Relaxed structures: VCl3

Sheets with different numbers of (0001) layers were taken from layered VCl3, stacked as in the bulk. Each sheet stands free in vacuum, and its atoms and in-plane lattice relaxed.

VCl3 (P-31m), spin-polarized, relaxed in HSE06+D3 (VASP):
{"group": "P-31m", "cell": {"a": 6.055, "c": 5.967}, "sites": [["Cl", "6k", 0, 0.3506, 0.2241], ["V", "2c", "1/3", "2/3", 0]]}

A sheet of VCl3 (P-31m), 1 layer, spin-polarized, relaxed in HSE06+D3 (VASP):
8
Lattice="6.0664 0 0 -3.0332 5.2536 0 0 0 15.7393" pbc="T T F"
Cl 3.931 0 6.527
Cl 1.068 1.849 6.527
Cl -1.965 3.404 6.527
V 3.033 1.751 7.87
V 0 3.502 7.87
Cl 2.135 0 9.212
Cl -1.068 1.849 9.212
Cl 1.965 3.404 9.212

A sheet of VCl3 (P-31m), 1 layer, spin-polarized, relaxed in rVV10 (our DFT code):
8
Lattice="6.011 0 0 -3.0055 5.2056 0 0 0 15.7393" pbc="T T F"
Cl 3.918 0 6.495
Cl 1.046 1.813 6.495
Cl -1.959 3.393 6.495
V 3.005 1.735 7.87
V 0 3.47 7.87
Cl 2.093 0 9.244
Cl -1.046 1.813 9.244
Cl 1.959 3.393 9.244

A sheet of VCl3 (P-31m), 1 layer, spin-polarized, relaxed in r2SCAN+D3(BJ) (our DFT code):
8
Lattice="6.0167 0 0 -3.0083 5.2106 0 0 0 15.7393" pbc="T T F"
Cl 3.921 0 6.521
Cl 1.048 1.814 6.521
Cl -1.961 3.396 6.521
V 3.008 1.737 7.87
V 0 3.474 7.87
Cl 2.095 0 9.218
Cl -1.048 1.814 9.218
Cl 1.961 3.396 9.218

A sheet of VCl3 (P-31m), 2 layers, spin-polarized, relaxed in HSE06+D3 (VASP):
16
Lattice="6.0606 0 0 -3.0303 5.2487 0 0 0 21.4817" pbc="T T F"
Cl 3.926 0 6.382
Cl 1.067 1.849 6.382
Cl -1.963 3.4 6.382
V 3.03 1.75 7.727
V 0 3.499 7.727
Cl 2.126 0 9.064
Cl -1.063 1.841 9.064
Cl 1.968 3.408 9.064
Cl 3.935 0 12.418
Cl 1.063 1.841 12.418
Cl -1.968 3.408 12.418
V 3.03 1.75 13.755
V 0 3.499 13.755
Cl 2.135 0 15.1
Cl -1.067 1.849 15.1
Cl 1.963 3.4 15.1

A sheet of VCl3 (P-31m), 2 layers, spin-polarized, relaxed in rVV10 (our DFT code):
16
Lattice="6.0038 0 0 -3.0019 5.1994 0 0 0 21.4817" pbc="T T F"
Cl 3.911 0 6.486
Cl 1.046 1.812 6.486
Cl -1.955 3.387 6.486
V 3.002 1.733 7.865
V 0 3.466 7.865
Cl 2.074 0 9.231
Cl -1.037 1.796 9.231
Cl 1.965 3.403 9.231
Cl 3.93 0 12.251
Cl 1.037 1.796 12.251
Cl -1.965 3.403 12.251
V 3.002 1.733 13.617
V 0 3.466 13.617
Cl 2.093 0 14.996
Cl -1.046 1.812 14.996
Cl 1.955 3.387 14.996

A sheet of VCl3 (P-31m), 2 layers, spin-polarized, relaxed in r2SCAN+D3(BJ) (our DFT code):
16
Lattice="6.0075 0 0 -3.0037 5.2026 0 0 0 21.4817" pbc="T T F"
Cl 3.913 0 6.487
Cl 1.047 1.814 6.487
Cl -1.956 3.389 6.487
V 3.004 1.734 7.84
V 0 3.468 7.84
Cl 2.079 0 9.182
Cl -1.04 1.801 9.182
Cl 1.964 3.402 9.182
Cl 3.928 0 12.3
Cl 1.04 1.801 12.3
Cl -1.964 3.402 12.3
V 3.004 1.734 13.642
V 0 3.468 13.642
Cl 2.095 0 14.995
Cl -1.047 1.814 14.995
Cl 1.956 3.389 14.995
